Monoclinic SnPbBiSbO4Cl2 from first principles

This crystal was derived from PbSbO2Cl (Cmcm) by replacing 50% of the Pb by Sn in an ordered pattern, then making a 2 + 2 superlattice of Sb and Bi (100) planes (on the ordered crystal's own axes).

How was it computed?
Structure relaxed by r2SCAN in the program VASP. Also run on that structure: the hybrid PBE0@PBE (GPAW). Relaxed separately: PBEsol (VASP).

Computing times, on virtual CPUs of a shared Intel Xeon server
Method | k-points | One run
r2SCAN (VASP) | 4×4×2 | not given
PBEsol (VASP) | 4×4×2 | not given
LAK (VASP) | 4×4×2 | not given
PBE0@PBE (GPAW) | 3×3×1 | 4.6 min on 8 CPUs
One run is the wall time to compute the 20-atom cell from scratch, at fixed geometry with those k-points, plus any analysis of its bands, orbitals and charges, which differs between methods.

Spin-orbit coupling is left out of the properties listed below, though the crystal holds Bi, Pb and Sb.

What does the calculation predict?
Property | r2SCAN | PBE0@PBE | PBEsol
Band gap (eV) | 2.04 | 3.24 | 1.44
Formation energy (eV/atom) | −1.427 | n/a | −1.353
Volume per atom (Å³) | 19.04 | n/a | 18.36
Harmonic-mean electron mass (m_e) | 0.391 | n/a | 0.336

In r2SCAN the gap is indirect; the valence edge is mainly O p, Sn s and Cl p.

What is known of its stability?
At 0 K, the machine-learned potential MACE-MPA-0 finds no imaginary vibration in a supercell of 80 atoms.

Where are the atoms?
Monoclinic, Cm (No. 8), with a = 12.484 Å, b = 5.552 Å, c = 10.986 Å, β = 90.1°
O 4b (0.4938, 0.264, 0.7532), 4b (0.0084, 0.236, 0.2429), 4b (0.0005, 0.242, 0.5026), 4b (0.0009, 0.230, 0.0010)
Cl 2a (0.7645, 0, 0.8686), 2a (0.7493, 0, 0.3799), 2a (0.2712, 0, 0.6201), 2a (0.2580, 0, 0.1303)
Bi 2a (0.8987, 0, 0.6233), 2a (0.0944, 0, 0.3801)
Sb 2a (0.9237, 0, 0.1268), 2a (0.0731, 0, 0.8710)
Sn 2a (0.5889, 0, 0.6302), 2a (0.6052, 0, 0.1200)
Pb 2a (0.3734, 0, 0.8817), 2a (0.3924, 0, 0.3687)